Relaxed structures: NbSeTe

The amount of Sb in NbSeTe was varied, by putting it in place of one Se atom (site 2 of 4) in cells of 36 and 12 atoms. In each cell the atoms and the lattice relaxed.

Sb substituting for Se (site 2 of 4) in NbSeTe (P3m1), 8.33% Sb, relaxed in PBE+D3(BJ) (GPAW):
{"group": "P31m", "cell": {"a": 6.089, "c": 25.525}, "sites": [["Nb", "3c", 0, 0.3334, 0.2452], ["Nb", "3c", 0, 0.334, 0.9996], ["Nb", "3c", 0, 0.3436, 0.7516], ["Nb", "3c", 0, 0.6676, 0.4967], ["Sb", "1a", 0, 0, 0.6789], ["Se", "2b", "1/3", "2/3", 0.6873], ["Se", "3c", 0, 0.3328, 0.4338], ["Se", "3c", 0, 0.667, 0.0637], ["Se", "3c", 0, 0.668, 0.9356], ["Te", "1a", 0, 0, 0.1719], ["Te", "1a", 0, 0, 0.3198], ["Te", "1a", 0, 0, 0.823], ["Te", "2b", "1/3", "2/3", 0.1719], ["Te", "2b", "1/3", "2/3", 0.3198], ["Te", "2b", "1/3", "2/3", 0.8274], ["Te", "3c", 0, 0.3321, 0.5716]]}

Sb substituting for Se (site 2 of 4) in NbSeTe (P3m1), 25% Sb, relaxed in PBE+D3(BJ) (GPAW):
12
Lattice="1.7457 3.0237 0 -3.4914 0 0 0 0 25.9007" pbc="T T T"
Nb 0 0 0.057
Se -1.746 1.008 1.697
Te 0 2.016 4.463
Nb 0 0 6.348
Te 0 2.016 8.256
Se 0 0 11.153
Nb -1.746 1.008 12.776
Te 0 0 14.683
Sb 0 2.016 17.548
Nb 0 0 19.638
Te 0 2.016 21.521
Se -1.746 1.008 24.313
